Relaxed structures: Ge3Si

Shear strain was applied to Ge3Si between [100] and [001]. The strain is the decrease of the right angle between them, in hundredths of a radian. Indices refer to the conventional cell of the ordered crystal (P-4m2). On the cubic axes of the simpler crystal in which Si and Ge aren't told apart, [001] is of the type <100> and [100] is of the type <110>. Only the atoms relaxed in the strained cells.

Ge3Si (P-4m2), +1.5% shear strain between [100] and [001], relaxed in PBEsol (GPAW):
{"group": "Pm", "cell": {"a": 3.975, "b": 3.975, "c": 5.614, "beta": 90.86}, "sites": [["Ge", "1a", 0.0019, 0, 0.5], ["Ge", "1a", 0.499, 0, 0.2443], ["Ge", "1b", 0.9982, 0.5, 0.7557], ["Si", "1b", 0.5009, 0.5, 0]]}

Ge3Si (P-4m2), +3% shear strain between [100] and [001], relaxed in PBEsol (GPAW):
{"group": "Pm", "cell": {"a": 3.976, "b": 3.975, "c": 5.615, "beta": 91.72}, "sites": [["Ge", "1a", 0.0038, 0, 0.5001], ["Ge", "1a", 0.4979, 0, 0.2442], ["Ge", "1b", 0.9964, 0.5, 0.7556], ["Si", "1b", 0.5018, 0.5, 0.0001]]}

Ge3Si (P-4m2), +4.5% shear strain between [100] and [001], relaxed in PBEsol (GPAW):
{"group": "Pm", "cell": {"a": 3.976, "b": 3.975, "c": 5.616, "beta": 92.58}, "sites": [["Ge", "1a", 0.0056, 0, 0.5003], ["Ge", "1a", 0.4966, 0, 0.244], ["Ge", "1b", 0.9947, 0.5, 0.7554], ["Si", "1b", 0.5031, 0.5, 0.0002]]}
